Relaxed structures: InSbO3

Films of InSbO3 with (11-20) faces were cut to different thicknesses. Each has the bulk's composition, and bare surfaces. Indices refer to the conventional cell of the ordered crystal (R3m). The in-plane lattice was held at the bulk's, and all atoms relaxed.

InSbO3 (R3m), relaxed in PBEsol:
{"group": "R3m", "cell": {"a": 5.942, "c": 7.701}, "sites": [["In", "3a", 0, 0, 0.0017], ["O", "9b", 0.1851, 0.3701, 0.8895], ["Sb", "3a", 0, 0, 0.3925]]}

The (11-20) surface of InSbO3 (R3m), 5.9 Å film, relaxed in PBEsol:
10
Lattice="6.1744 0.0001 0 -0.2279 4.2786 0 0 0 18.6143" pbc="T T F"
O 4.776 4.135 6.781
O 3.392 2.073 7.755
Sb 5.349 2.598 7.825
In 3.24 0.026 7.943
O 1.484 3.735 9.176
O 4.571 3.735 9.438
In 0.153 0.026 10.671
Sb 2.262 2.598 10.79
O 0.304 2.073 10.859
O 1.689 4.135 11.833

The (11-20) surface of InSbO3 (R3m), 8.9 Å film, relaxed in PBEsol:
15
Lattice="6.1744 0.0001 0 -0.2279 4.2786 0 0 0 21.5854" pbc="T T F"
O 4.519 4.126 6.521
Sb 5.282 2.661 7.544
O 3.351 2.1 7.799
In 3.231 0.053 7.982
O 4.796 3.832 9.151
O 1.674 3.902 9.478
O 0.442 1.959 10.793
Sb 2.341 2.506 10.793
In -0.167 4.167 10.793
O 1.674 3.902 12.107
O 4.796 3.832 12.434
In 3.231 0.053 13.604
O 3.351 2.1 13.787
Sb 5.282 2.661 14.041
O 4.519 4.126 15.065

The (11-20) surface of InSbO3 (R3m), 11.9 Å film, relaxed in PBEsol:
20
Lattice="6.1744 0.0001 0 -0.2279 4.2786 0 0 0 24.5565" pbc="T T F"
O 4.718 4.174 6.755
O 3.354 2.125 7.791
Sb 5.329 2.668 7.827
In 3.218 0.078 7.953
O 1.476 3.826 9.253
O 4.592 3.781 9.413
Sb 2.3 2.524 10.608
O 0.376 2.011 10.858
In -0.193 4.217 10.898
O 1.823 4.008 11.87
O 4.91 4.008 12.687
O 3.464 2.011 13.698
In 2.894 4.218 13.659
Sb 5.387 2.524 13.949
O 1.505 3.781 15.144
O 4.563 3.826 15.304
In 0.131 0.078 16.603
Sb 2.242 2.668 16.729
O 0.267 2.125 16.765
O 1.631 4.174 17.801
